Computed properties of RuSF (P3m1)

RuSF was modelled from IrSF (P3m1) by replacing Ir by Ru.

Structure relaxed by r2SCAN+rVV10 in our DFT code. Also run on that structure: all-electron LDA (FLEUR). Relaxed separately: rVV10 (our DFT code) and optB86b-vdW (VASP).

Computing times, on virtual CPUs of a shared AMD EPYC server
Method | k-points | One run
r2SCAN+rVV10 (our DFT code) | 14×14×9 | 68 s on 1 CPU
r2SCAN+rVV10 (VASP) | 14×14×9 | not given
rVV10 (our DFT code) | 14×14×9 | 43 s on 1 CPU
optB86b-vdW (VASP) | 14×14×9 | not given
LDA (FLEUR) | 14×14×9 | not given
r2SCAN+SOC (VASP) | 14×14×9 | not given
r2SCAN+rVV10 (VASP, second run) | 14×14×9 | not given
HSE06 (our DFT code) | 13×13×9 | 67 s on 8 CPUs
PBEsol+DMFT (w2dynamics) | 22×22×14 | not given
One run is the wall time to compute the 3-atom cell from scratch, at fixed geometry with those k-points, plus any analysis of its bands, orbitals and charges, which differs between methods. DMFT's k-points and times are for primitive cells, which can have fewer atoms, and one run covers its bands and all the iterations of its loop.

r2SCAN+rVV10 tends to overstate a metal's moments. The formation energy's elemental references include the S8 molecule. The Fermi velocity is from interpolated bands, which at times puts it 10 to 20% too low. The density of states is a broadened average over interpolated bands, and can be 20% or more from the value at the Fermi level itself. The spins were started parallel, and another order may lie lower.

The crystal is trigonal (P3m1). Its primitive cell in extended XYZ format, in Å:
3
Lattice="3.3913 0 0 -1.6957 2.937 0 0 0 4.5732" pbc="T T T"
F 1.696 0.979 3.415
S 0 1.958 1.042
Ru 0 0 0.026

Property | r2SCAN+rVV10 | rVV10 | optB86b-vdW | LDA
Formation energy (eV/atom) | −1.020 | −0.937 | −0.903 | n/a
Spin moment per atom (μB) | 0.28 | 0.18 | 0.16 | 0.12
Volume per atom (Å³) | 15.18 | 15.81 | 15.39 | n/a
Bulk modulus (GPa) | n/a | 57 | n/a | n/a
Density of states at E_F (states/eV per atom) | 0.47 | 0.83 | 0.89 | 1.00
Shear modulus (GPa) | n/a | 25 | n/a | n/a
Highest phonon at Γ (cm⁻¹) | 413 | 386 | n/a | n/a
Mean Fermi velocity (10⁵ m/s) | 1.5 | 1.4 | 1.4 | 1.4

It has no band gap in r2SCAN+rVV10, and the states at the Fermi level are mainly Ru d. RPA@PBEsol in the program VASP has no result, as its orbitals don't keep the cell's spin state. Dynamical mean-field theory (PBEsol+DMFT in w2dynamics; U = 4.8 eV and J = 0.62 eV on Ru d; a static U of 12 eV on F p and 3 eV on S p) describes the paramagnet at 600 K. Such results depend on U and J, and some true Mott insulators stay metals. The paramagnet is a Fermi liquid. It has a mass enhancement of 1.3 and no large unscreened d moment.

At 0 K, r2SCAN+rVV10 finds no imaginary vibration at the zone centre.